Relaxed structures: MoNi3

Films of MoNi3 with (001) faces were cut to different thicknesses. Each has the bulk's composition, and bare surfaces. The in-plane lattice was held at the bulk's, and all atoms relaxed.

The (001) surface of MoNi3 (Pmmn), 4.4 Å film, relaxed in r2SCAN:
8
Lattice="4.1981 0 0 0 4.9768 0 0 0 16.0378" pbc="T T F"
Ni 0 1.227 6.642
Ni 0 3.75 6.642
Ni 2.099 0 7.099
Mo 2.099 2.488 7.353
Mo 0 0 8.685
Ni 0 2.488 8.939
Ni 2.099 1.261 9.396
Ni 2.099 3.715 9.396

The (001) surface of MoNi3 (Pmmn), 4.4 Å film, relaxed in PBEsol:
8
Lattice="4.1784 0 0 0 4.9674 0 0 0 16.0378" pbc="T T F"
Ni 0 1.23 6.642
Ni 0 3.738 6.642
Ni 2.089 0 7.108
Mo 2.089 2.484 7.354
Mo 0 0 8.684
Ni 0 2.484 8.93
Ni 2.089 1.254 9.395
Ni 2.089 3.713 9.395

The (001) surface of MoNi3 (Pmmn), 8.8 Å film, relaxed in r2SCAN:
16
Lattice="4.1981 0 0 0 4.9768 0 0 0 20.4433" pbc="T T F"
Ni 2.099 0 6.679
Mo 2.099 2.488 6.67
Ni 0 1.232 7.258
Ni 0 3.745 7.258
Ni 2.099 1.244 8.773
Ni 2.099 3.733 8.773
Mo 0 0 9.5
Ni 0 2.488 9.47
Mo 2.099 2.488 10.943
Ni 2.099 0 10.973
Ni 0 1.244 11.67
Ni 0 3.733 11.67
Ni 2.099 1.257 13.185
Ni 2.099 3.72 13.185
Mo 0 0 13.773
Ni 0 2.488 13.764

The (001) surface of MoNi3 (Pmmn), 8.8 Å film, relaxed in PBEsol:
16
Lattice="4.1784 0 0 0 4.9674 0 0 0 20.4433" pbc="T T F"
Ni 2.089 0 6.685
Mo 2.089 2.484 6.675
Ni 0 1.233 7.268
Ni 0 3.735 7.268
Ni 2.089 1.242 8.778
Ni 2.089 3.726 8.778
Mo 0 0 9.501
Ni 0 2.484 9.474
Mo 2.089 2.484 10.943
Ni 2.089 0 10.969
Ni 0 1.242 11.666
Ni 0 3.726 11.666
Ni 2.089 1.251 13.176
Ni 2.089 3.716 13.176
Mo 0 0 13.768
Ni 0 2.484 13.758

The (001) surface of MoNi3 (Pmmn), 13.2 Å film, relaxed in r2SCAN:
24
Lattice="4.1981 0 0 0 4.9768 0 0 0 24.8488" pbc="T T F"
Ni 2.099 0 6.661
Mo 2.099 2.488 6.661
Ni 0 1.226 7.253
Ni 0 3.751 7.253
Ni 2.099 1.239 8.753
Ni 2.099 3.738 8.753
Ni 0 2.488 9.442
Mo 0 0 9.531
Ni 2.099 0 10.944
Mo 2.099 2.488 10.928
Ni 0 1.252 11.705
Ni 0 3.725 11.705
Ni 2.099 1.236 13.144
Ni 2.099 3.741 13.144
Mo 0 0 13.921
Ni 0 2.488 13.905
Mo 2.099 2.488 15.318
Ni 2.099 0 15.407
Ni 0 1.25 16.096
Ni 0 3.727 16.096
Ni 2.099 1.263 17.596
Ni 2.099 3.714 17.596
Mo 0 0 18.187
Ni 0 2.488 18.187

The (001) surface of MoNi3 (Pmmn), 13.2 Å film, relaxed in PBEsol:
24
Lattice="4.1784 0 0 0 4.9674 0 0 0 24.8488" pbc="T T F"
Ni 2.089 0 6.674
Mo 2.089 2.484 6.674
Ni 0 1.227 7.27
Ni 0 3.741 7.27
Ni 2.089 1.237 8.764
Ni 2.089 3.731 8.764
Mo 0 0 9.536
Ni 0 2.484 9.453
Ni 2.089 0 10.948
Mo 2.089 2.484 10.934
Ni 0 1.25 11.706
Ni 0 3.718 11.706
Ni 2.089 1.234 13.143
Ni 2.089 3.733 13.143
Mo 0 0 13.915
Ni 0 2.484 13.901
Mo 2.089 2.484 15.313
Ni 2.089 0 15.396
Ni 0 1.247 16.085
Ni 0 3.72 16.085
Ni 2.089 1.257 17.579
Ni 2.089 3.71 17.579
Mo 0 0 18.175
Ni 0 2.484 18.175
